Relaxed structures: GeSSe

In GeSSe, every Ge atom was replaced by Zr, Hf or W. Each began in the structure of GeSSe, and the atoms and the lattice relaxed within its symmetry.

GeSSe (P3m1), relaxed in rev-vdW-DF2 (VASP):
{"group": "P3m1", "cell": {"a": 3.528, "c": 5.946}, "sites": [["Ge", "1c", "2/3", "1/3", 0.0083], ["S", "1a", 0, 0, 0.242], ["Se", "1b", "1/3", "2/3", 0.7497]]}

ZrSSe (P3m1), relaxed in rev-vdW-DF2 (VASP):
{"group": "P3m1", "cell": {"a": 3.709, "c": 5.986}, "sites": [["S", "1a", 0, 0, 0.2482], ["Se", "1b", "1/3", "2/3", 0.7383], ["Zr", "1c", "2/3", "1/3", 0.0135]]}

HfSSe (P3m1), relaxed in rev-vdW-DF2 (VASP):
{"group": "P3m1", "cell": {"a": 3.673, "c": 6.007}, "sites": [["Hf", "1c", "2/3", "1/3", 0.0128], ["S", "1a", 0, 0, 0.246], ["Se", "1b", "1/3", "2/3", 0.7412]]}

WSSe (P3m1), unstable to distortion according to a learned potential, relaxed in rev-vdW-DF2 (VASP):
{"group": "P3m1", "cell": {"a": 3.238, "c": 6.341}, "sites": [["S", "1a", 0, 0, 0.255], ["Se", "1b", "1/3", "2/3", 0.7333], ["W", "1c", "2/3", "1/3", 0.0117]]}

WSSe (P3m1), held on the lattice of GeSSe, relaxed in rev-vdW-DF2 (VASP):
{"group": "P3m1", "cell": {"a": 3.526, "c": 5.956}, "sites": [["S", "1a", 0, 0, 0.2451], ["Se", "1b", "1/3", "2/3", 0.7416], ["W", "1c", "2/3", "1/3", 0.0133]]}
